Crystal record: Sc4Ru3Si (P4/mmm)

The starting structure is a calculated one from the Alexandria database (agm005982919).

Method
The geometry is from r2SCAN (our DFT code, 500 eV cutoff) under symmetry constraints. Values from PBEsol (our DFT code) and the machine-learned potential SevenNet-l3i5 follow a separate relaxation.

Computing times, on virtual CPUs of a shared AMD EPYC server
Method | k-points | One run
r2SCAN (our DFT code) | 11×11×3 | 41 s on 1 CPU
r2SCAN (VASP) | 11×11×3 | not given
PBEsol (our DFT code) | 11×11×3 | 27 s on 1 CPU
r2SCAN+SOC (our DFT code) | 11×11×3 | 46 s on 2 CPUs
HSE06 (our DFT code) | 10×10×3 | 49 s on 6 CPUs
SevenNet-l3i5 | n/a | under 1 s on 1 CPU
PBEsol+DMFT (w2dynamics) | 10×10×4 | not given
One run is the wall time to compute the 8-atom cell from scratch, at fixed geometry with those k-points, plus any analysis of its bands, orbitals and charges, which differs between methods. DMFT's k-points and times are for primitive cells, which can have fewer atoms, and one run covers its bands and all the iterations of its loop.

The density of states is a broadened average over interpolated bands, and can be 20% or more from the value at the Fermi level itself.

Structure
data_Sc4Ru3Si
_symmetry_space_group_name_H-M 'P4/mmm'
_symmetry_Int_Tables_number 123
_cell_length_a 3.261
_cell_length_b 3.261
_cell_length_c 12.486
_cell_angle_alpha 90
_cell_angle_beta 90
_cell_angle_gamma 90
loop_
_atom_site_label
_atom_site_fract_x
_atom_site_fract_y
_atom_site_fract_z
Si1 0.5 0.5 0.5
Sc1 0 0 0.1241
Sc2 0 0 0.37
Ru1 0.5 0.5 0
Ru2 0.5 0.5 0.2575

Stability
At 0 K, PBEsol finds no imaginary vibration at the zone centre, though SevenNet-l3i5 finds it unstable, with imaginary vibration in a supercell of 32 atoms (down to 118i cm⁻¹).

Properties
Property | r2SCAN | PBEsol | SevenNet-l3i5
Formation energy (eV/atom) | −0.667 | −0.612 | −0.590
Volume per atom (Å³) | 16.60 | 16.15 | 16.80
Bulk modulus (GPa) | n/a | 141 | 130
Density of states at E_F (states/eV per atom) | 0.48 | 0.51 | n/a
Shear modulus (GPa) | n/a | 62 | 32
Debye temperature from elasticity (K) | n/a | 406 | 295
Highest phonon at Γ (cm⁻¹) | n/a | 333 | 306

It has no band gap in r2SCAN, and the states at the Fermi level are mainly Sc d and Ru d. It has none in HSE06 either. Dynamical mean-field theory (PBEsol+DMFT in w2dynamics; U = 4.7 eV and J = 0.62 eV on Ru d) describes the paramagnet at 600 K. Such results depend on U and J. The paramagnet is a Fermi liquid. It has a mass enhancement of 1.1 and no large unscreened d moment.